Relaxed structures: Fe3Ge

In Fe3Ge, one Ge atom in 8 was replaced by Be, Ti or Ir. All runs used one cell of 32 atoms, in which the atoms and the lattice relaxed.

Fe3Ge (Pm-3m), spin-polarized, relaxed in HSE12 (doubtful):
{"group": "Pm-3m", "cell": {"a": 3.715}, "sites": [["Fe", "3c", 0, 0.5, 0.5], ["Ge", "1a", 0, 0, 0]]}

Be substituting for Ge in Fe3Ge (Pm-3m), 1 in 8, spin-polarized, relaxed in PBEsol:
{"group": "Pm-3m", "cell": {"a": 7.145}, "sites": [["Be", "1a", 0, 0, 0], ["Fe", "12i", 0, 0.2457, 0.2457], ["Fe", "12j", 0.2497, 0.2497, 0.5], ["Ge", "1b", 0.5, 0.5, 0.5], ["Ge", "3c", 0, 0.5, 0.5], ["Ge", "3d", 0, 0, 0.5]]}

Be substituting for Ge in Fe3Ge (Pm-3m), 1 in 8, spin-polarized, relaxed in r2SCAN:
{"group": "Pm-3m", "cell": {"a": 7.275}, "sites": [["Be", "1a", 0, 0, 0], ["Fe", "12i", 0, 0.2459, 0.2459], ["Fe", "12j", 0.2498, 0.2498, 0.5], ["Ge", "1b", 0.5, 0.5, 0.5], ["Ge", "3c", 0, 0.5, 0.5], ["Ge", "3d", 0, 0, 0.5]]}

Be substituting for Ge in Fe3Ge (Pm-3m), 1 in 8, spin-polarized, relaxed in HSE06 (doubtful):
{"group": "Pm-3m", "cell": {"a": 7.394}, "sites": [["Be", "1a", 0, 0, 0], ["Fe", "12i", 0, 0.2449, 0.2449], ["Fe", "12j", 0.2491, 0.2491, 0.5], ["Ge", "1b", 0.5, 0.5, 0.5], ["Ge", "3c", 0, 0.5, 0.5], ["Ge", "3d", 0, 0, 0.5]]}

Be substituting for Ge in Fe3Ge (Pm-3m), 1 in 8, spin-polarized, relaxed in HSE12 (doubtful):
{"group": "Pm-3m", "cell": {"a": 7.431}, "sites": [["Be", "1a", 0, 0, 0], ["Fe", "12i", 0, 0.2429, 0.2429], ["Fe", "12j", 0.2473, 0.2473, 0.5], ["Ge", "1b", 0.5, 0.5, 0.5], ["Ge", "3c", 0, 0.5, 0.5], ["Ge", "3d", 0, 0, 0.5]]}

Ti substituting for Ge in Fe3Ge (Pm-3m), 1 in 8, spin-polarized, relaxed in PBEsol (doubtful):
{"group": "Pm-3m", "cell": {"a": 7.18}, "sites": [["Fe", "12i", 0, 0.2531, 0.2531], ["Fe", "12j", 0.2511, 0.2511, 0.5], ["Ge", "1b", 0.5, 0.5, 0.5], ["Ge", "3c", 0, 0.5, 0.5], ["Ge", "3d", 0, 0, 0.5], ["Ti", "1a", 0, 0, 0]]}

Ti substituting for Ge in Fe3Ge (Pm-3m), 1 in 8, spin-polarized, relaxed in r2SCAN (doubtful):
{"group": "Pm-3m", "cell": {"a": 7.332}, "sites": [["Fe", "12i", 0, 0.2535, 0.2535], ["Fe", "12j", 0.2516, 0.2516, 0.5], ["Ge", "1b", 0.5, 0.5, 0.5], ["Ge", "3c", 0, 0.5, 0.5], ["Ge", "3d", 0, 0, 0.5], ["Ti", "1a", 0, 0, 0]]}

Ir substituting for Ge in Fe3Ge (Pm-3m), 1 in 8, spin-polarized, relaxed in PBEsol:
{"group": "Pm-3m", "cell": {"a": 7.181}, "sites": [["Fe", "12i", 0, 0.2517, 0.2517], ["Fe", "12j", 0.2505, 0.2505, 0.5], ["Ge", "1b", 0.5, 0.5, 0.5], ["Ge", "3c", 0, 0.5, 0.5], ["Ge", "3d", 0, 0, 0.5], ["Ir", "1a", 0, 0, 0]]}

Ir substituting for Ge in Fe3Ge (Pm-3m), 1 in 8, spin-polarized, relaxed in r2SCAN:
{"group": "Pm-3m", "cell": {"a": 7.33}, "sites": [["Fe", "12i", 0, 0.2532, 0.2532], ["Fe", "12j", 0.2513, 0.2513, 0.5], ["Ge", "1b", 0.5, 0.5, 0.5], ["Ge", "3c", 0, 0.5, 0.5], ["Ge", "3d", 0, 0, 0.5], ["Ir", "1a", 0, 0, 0]]}

Ir substituting for Ge in Fe3Ge (Pm-3m), 1 in 8, spin-polarized, relaxed in HSE06 (doubtful):
{"group": "Pm-3m", "cell": {"a": 7.471}, "sites": [["Fe", "12i", 0, 0.2525, 0.2525], ["Fe", "12j", 0.252, 0.252, 0.5], ["Ge", "1b", 0.5, 0.5, 0.5], ["Ge", "3c", 0, 0.5, 0.5], ["Ge", "3d", 0, 0, 0.5], ["Ir", "1a", 0, 0, 0]]}

Ir substituting for Ge in Fe3Ge (Pm-3m), 1 in 8, spin-polarized, relaxed in HSE12 (doubtful):
{"group": "Pm-3m", "cell": {"a": 7.522}, "sites": [["Fe", "12i", 0, 0.2525, 0.2525], ["Fe", "12j", 0.2542, 0.2542, 0.5], ["Ge", "1b", 0.5, 0.5, 0.5], ["Ge", "3c", 0, 0.5, 0.5], ["Ge", "3d", 0, 0, 0.5], ["Ir", "1a", 0, 0, 0]]}
